Relaxed structures: Sn2CGe

The amount of P in Sn2CGe was varied, by putting it in place of one Ge atom in cells of 28 and 16 atoms. In each cell the atoms and the lattice relaxed.

P substituting for Ge in Sn2CGe (R3m), 14.3% P, relaxed in PBE (VASP):
{"group": "R3", "cell": {"a": 10.527, "c": 19.926}, "sites": [["C", "3a", 0, 0, 0.6247], ["C", "9b", 0.0469, 0.8117, 0.2907], ["C", "9b", 0.143, 0.428, 0.6263], ["Ge", "9b", 0.053, 0.8136, 0.7892], ["Ge", "9b", 0.1417, 0.4276, 0.1227], ["P", "3a", 0, 0, 0.1248], ["Sn", "3a", 0, 0, 0.5133], ["Sn", "3a", 0, 0, 0.9889], ["Sn", "9b", 0.0463, 0.8091, 0.655], ["Sn", "9b", 0.0468, 0.81, 0.1792], ["Sn", "9b", 0.1427, 0.429, 0.9886], ["Sn", "9b", 0.1467, 0.4273, 0.5144]]}

P substituting for Ge in Sn2CGe (R3m), 25% P, relaxed in PBE (VASP):
{"group": "R3m", "cell": {"a": 7.953, "c": 19.907}, "sites": [["C", "3a", 0, 0, 0.3738], ["C", "9b", 0.0034, 0.5017, 0.3751], ["Ge", "9b", 0.1696, 0.3391, 0.2112], ["P", "3a", 0, 0, 0.8744], ["Sn", "3a", 0, 0, 0.0117], ["Sn", "3a", 0, 0, 0.4848], ["Sn", "9b", 0.1668, 0.3336, 0.345], ["Sn", "9b", 0.1683, 0.3366, 0.8204]]}
